AgCuAl2S4 (I-42m)

The starting structure is a calculated one from the Alexandria database (agm004851504).

How was it computed?
r2SCAN: meta-GGA DFT (our DFT code), gave the structure
HSE06: hybrid DFT (VASP), at the r2SCAN geometry
PBEsol: plane-wave DFT (our DFT code), relaxed for itself

Computing times, on virtual CPUs of a shared AMD EPYC server
Method | k-points | One run
r2SCAN (our DFT code) | 7×7×7 | 43 s on 1 CPU
PBEsol (our DFT code) | 7×7×7 | 38 s on 1 CPU
r2SCAN+D3(BJ) (our DFT code) | 7×7×7 | 34 s on 1 CPU
B1WC (VASP) | 4×4×4 | not given
HSE06 (VASP) | 4×4×4 | not given
One run is the wall time to compute the 8-atom cell from scratch, at fixed geometry with those k-points, plus any analysis of its bands, orbitals and charges, which differs between methods.

The formation energy's elemental references include the S8 molecule.

Where are the atoms?
The crystal is tetragonal (I-42m). Its primitive cell in JSON:
{"lattice_angstrom": [[-2.6533, 2.6533, 5.5959], [2.6533, -2.6533, 5.5959], [2.6533, 2.6533, -5.5959]], "species": ["Al", "Al", "S", "S", "S", "S", "Cu", "Ag"], "fractional": [[0.25, 0.75, 0.5], [0.75, 0.25, 0.5], [0.1321, 0.598, 0.0], [0.402, 0.402, 0.5341], [0.598, 0.1321, 0.0], [0.8679, 0.8679, 0.4659], [0.5, 0.5, 0.0], [0.0, 0.0, 0.0]]}

Al has 4 S at 2.28 Å; Cu has 4 S at 2.31 Å; Ag has 4 S at 2.51 Å.

What does the calculation predict?
Property | r2SCAN | HSE06 | PBEsol
Band gap (eV) | 1.82 | 2.60 | 1.27
Formation energy (eV/atom) | −0.924 | n/a | −0.776
Volume per atom (Å³) | 19.70 | n/a | 19.29
Mean static permittivity | 7.8 | n/a | n/a
Bulk modulus (GPa) | n/a | n/a | 84
Harmonic-mean electron mass (m_e) | 0.248 | n/a | 0.210

In r2SCAN the gap is direct; the valence edge is mainly S p and Cu d; the conduction edge is mainly S s and Al s.

What is known of its stability?
At 0 K, r2SCAN finds no imaginary vibration at the zone centre.